Relaxed structures: Zn

Hydrostatic pressure was applied to Zn. The atoms and the lattice relaxed at each pressure.

Zn (P63/mmc), relaxed in PBE+D3(BJ) (Quantum ESPRESSO):
{"group": "P6_3/mmc", "cell": {"a": 2.615, "c": 4.769}, "sites": [["Zn", "2c", "1/3", "2/3", 0.25]]}

Zn (P63/mmc), relaxed in vdW-DF-cx (SIESTA):
{"group": "P6_3/mmc", "cell": {"a": 2.612, "c": 4.666}, "sites": [["Zn", "2c", "1/3", "2/3", 0.25]]}

Zn (P63/mmc), at 2 GPa, relaxed in PBEsol (VASP):
{"group": "P6_3/mmc", "cell": {"a": 2.6, "c": 4.737}, "sites": [["Zn", "2c", "1/3", "2/3", 0.25]]}

Zn (P63/mmc), at 2 GPa, relaxed in PBE+D3(BJ) (Quantum ESPRESSO):
{"group": "P6_3/mmc", "cell": {"a": 2.601, "c": 4.72}, "sites": [["Zn", "2c", "1/3", "2/3", 0.25]]}

Zn (P63/mmc), at 2 GPa, relaxed in vdW-DF-cx (SIESTA):
{"group": "P6_3/mmc", "cell": {"a": 2.589, "c": 4.655}, "sites": [["Zn", "2c", "1/3", "2/3", 0.25]]}

Zn (P63/mmc), at 4 GPa, relaxed in PBEsol (VASP):
{"group": "P6_3/mmc", "cell": {"a": 2.587, "c": 4.695}, "sites": [["Zn", "2c", "1/3", "2/3", 0.25]]}

Zn (P63/mmc), at 4 GPa, relaxed in PBE+D3(BJ) (Quantum ESPRESSO):
{"group": "P6_3/mmc", "cell": {"a": 2.587, "c": 4.678}, "sites": [["Zn", "2c", "1/3", "2/3", 0.25]]}

Zn (P63/mmc), at 4 GPa, relaxed in vdW-DF-cx (SIESTA):
{"group": "P6_3/mmc", "cell": {"a": 2.583, "c": 4.611}, "sites": [["Zn", "2c", "1/3", "2/3", 0.25]]}

Zn (P63/mmc), at 6 GPa, relaxed in PBEsol (VASP):
{"group": "P6_3/mmc", "cell": {"a": 2.575, "c": 4.658}, "sites": [["Zn", "2c", "1/3", "2/3", 0.25]]}

Zn (P63/mmc), at 6 GPa, relaxed in PBE+D3(BJ) (Quantum ESPRESSO):
{"group": "P6_3/mmc", "cell": {"a": 2.575, "c": 4.641}, "sites": [["Zn", "2c", "1/3", "2/3", 0.25]]}

Zn (P63/mmc), at 6 GPa, relaxed in vdW-DF-cx (SIESTA):
{"group": "P6_3/mmc", "cell": {"a": 2.577, "c": 4.549}, "sites": [["Zn", "2c", "1/3", "2/3", 0.25]]}

Zn (P63/mmc), at 8 GPa, relaxed in PBEsol (VASP):
{"group": "P6_3/mmc", "cell": {"a": 2.564, "c": 4.623}, "sites": [["Zn", "2c", "1/3", "2/3", 0.25]]}

Zn (P63/mmc), at 8 GPa, relaxed in PBE+D3(BJ) (Quantum ESPRESSO):
{"group": "P6_3/mmc", "cell": {"a": 2.564, "c": 4.606}, "sites": [["Zn", "2c", "1/3", "2/3", 0.25]]}

Zn (P63/mmc), at 8 GPa, relaxed in vdW-DF-cx (SIESTA):
{"group": "P6_3/mmc", "cell": {"a": 2.568, "c": 4.531}, "sites": [["Zn", "2c", "1/3", "2/3", 0.25]]}
